Relaxed structures: Bi2Se3

Biaxial strain was applied to Bi2Se3 in the (0001) plane. Positive strain is tensile. The atoms and the rest of the lattice relaxed, so that the only stress is the imposed one.

Bi2Se3 (R-3m), -2% biaxial strain in the (0001) plane, relaxed in PBE+D3(BJ) (VASP):
{"group": "R-3m", "cell": {"a": 4.062, "c": 29.041}, "sites": [["Bi", "6c", 0, 0, 0.4007], ["Se", "3a", 0, 0, 0], ["Se", "6c", 0, 0, 0.2104]]}

Bi2Se3 (R-3m), -1% biaxial strain in the (0001) plane, relaxed in PBE+D3(BJ) (VASP):
{"group": "R-3m", "cell": {"a": 4.104, "c": 28.723}, "sites": [["Bi", "6c", 0, 0, 0.4008], ["Se", "3a", 0, 0, 0], ["Se", "6c", 0, 0, 0.2103]]}

Bi2Se3 (R-3m), +2% biaxial strain in the (0001) plane, other dimensions held, relaxed in PBE+D3(BJ) (VASP):
{"group": "R-3m", "cell": {"a": 4.228, "c": 28.423}, "sites": [["Bi", "6c", 0, 0, 0.4003], ["Se", "3a", 0, 0, 0], ["Se", "6c", 0, 0, 0.2121]]}
